Relaxed structures: Ba2BiNbO6

A uniaxial stress strained Ba2BiNbO6 along [001]. Positive strain is tensile. Indices refer to the conventional cell of the ordered crystal (C2/m). The atoms and the rest of the lattice relaxed, so that the only stress is the imposed one.

Ba2BiNbO6 (C2/m), relaxed in r2SCAN+D3(BJ):
{"group": "C2/m", "cell": {"a": 10.427, "b": 6.023, "c": 6.097, "beta": 125.3}, "sites": [["Ba", "4i", 0.2489, 0, 0.7442], ["Bi", "2a", 0, 0, 0], ["Nb", "2d", 0, 0.5, 0.5], ["O", "4i", 0.2292, 0.5, 0.7948], ["O", "8j", 0.0357, 0.2672, 0.308]]}

Ba2BiNbO6 (C2/m), -0.8% uniaxial strain along [001], relaxed in r2SCAN:
{"group": "C2/m", "cell": {"a": 10.445, "b": 6.067, "c": 6.062, "beta": 125.01}, "sites": [["Ba", "4i", 0.2493, 0, 0.7438], ["Bi", "2a", 0, 0, 0], ["Nb", "2d", 0, 0.5, 0.5], ["O", "4i", 0.2289, 0.5, 0.7923], ["O", "8j", 0.0348, 0.2683, 0.306]]}

Ba2BiNbO6 (C2/m), -0.8% uniaxial strain along [001], relaxed in PBEsol:
{"group": "C2/m", "cell": {"a": 10.365, "b": 6.026, "c": 6.036, "beta": 124.92}, "sites": [["Ba", "4i", 0.2489, 0, 0.7412], ["Bi", "2a", 0, 0, 0], ["Nb", "2d", 0, 0.5, 0.5], ["O", "4i", 0.2284, 0.5, 0.8002], ["O", "8j", 0.0403, 0.2677, 0.3121]]}

Ba2BiNbO6 (C2/m), +0.8% uniaxial strain along [001], relaxed in r2SCAN:
{"group": "C2/m", "cell": {"a": 10.477, "b": 6.023, "c": 6.16, "beta": 125.55}, "sites": [["Ba", "4i", 0.2484, 0, 0.7444], ["Bi", "2a", 0, 0, 0], ["Nb", "2d", 0, 0.5, 0.5], ["O", "4i", 0.2291, 0.5, 0.7942], ["O", "8j", 0.0351, 0.2667, 0.3085]]}

Ba2BiNbO6 (C2/m), +0.8% uniaxial strain along [001], relaxed in PBEsol:
{"group": "C2/m", "cell": {"a": 10.395, "b": 5.981, "c": 6.133, "beta": 125.46}, "sites": [["Ba", "4i", 0.2481, 0, 0.742], ["Bi", "2a", 0, 0, 0], ["Nb", "2d", 0, 0.5, 0.5], ["O", "4i", 0.2286, 0.5, 0.8018], ["O", "8j", 0.0404, 0.2661, 0.3144]]}

Ba2BiNbO6 (C2/m), +1.6% uniaxial strain along [001], relaxed in r2SCAN:
{"group": "C2/m", "cell": {"a": 10.494, "b": 6.003, "c": 6.209, "beta": 125.82}, "sites": [["Ba", "4i", 0.2479, 0, 0.7447], ["Bi", "2a", 0, 0, 0], ["Nb", "2d", 0, 0.5, 0.5], ["O", "4i", 0.2292, 0.5, 0.7949], ["O", "8j", 0.0351, 0.266, 0.3096]]}

Ba2BiNbO6 (C2/m), +1.6% uniaxial strain along [001], relaxed in PBEsol:
{"group": "C2/m", "cell": {"a": 10.412, "b": 5.96, "c": 6.182, "beta": 125.74}, "sites": [["Ba", "4i", 0.2476, 0, 0.7423], ["Bi", "2a", 0, 0, 0], ["Nb", "2d", 0, 0.5, 0.5], ["O", "4i", 0.2287, 0.5, 0.8025], ["O", "8j", 0.0403, 0.2653, 0.3155]]}

Ba2BiNbO6 (C2/m), +1.6% uniaxial strain along [001], relaxed in r2SCAN+D3(BJ):
{"group": "C2/m", "cell": {"a": 10.461, "b": 5.981, "c": 6.194, "beta": 125.85}, "sites": [["Ba", "4i", 0.2481, 0, 0.7449], ["Bi", "2a", 0, 0, 0], ["Nb", "2d", 0, 0.5, 0.5], ["O", "4i", 0.2294, 0.5, 0.7965], ["O", "8j", 0.0358, 0.2657, 0.3103]]}

Ba2BiNbO6 (C2/m), +1.6% uniaxial strain along [001], other dimensions held, relaxed in r2SCAN:
{"group": "C2/m", "cell": {"a": 10.516, "b": 6.045, "c": 6.209, "beta": 125.71}, "sites": [["Ba", "4i", 0.2479, 0, 0.7442], ["Bi", "2a", 0, 0, 0], ["Nb", "2d", 0, 0.5, 0.5], ["O", "4i", 0.229, 0.5, 0.7937], ["O", "8j", 0.0347, 0.2667, 0.3089]]}

Ba2BiNbO6 (C2/m), +1.6% uniaxial strain along [001], other dimensions held, relaxed in PBEsol:
{"group": "C2/m", "cell": {"a": 10.435, "b": 6.004, "c": 6.182, "beta": 125.62}, "sites": [["Ba", "4i", 0.2476, 0, 0.7418], ["Bi", "2a", 0, 0, 0], ["Nb", "2d", 0, 0.5, 0.5], ["O", "4i", 0.2285, 0.5, 0.801], ["O", "8j", 0.0398, 0.2662, 0.3145]]}
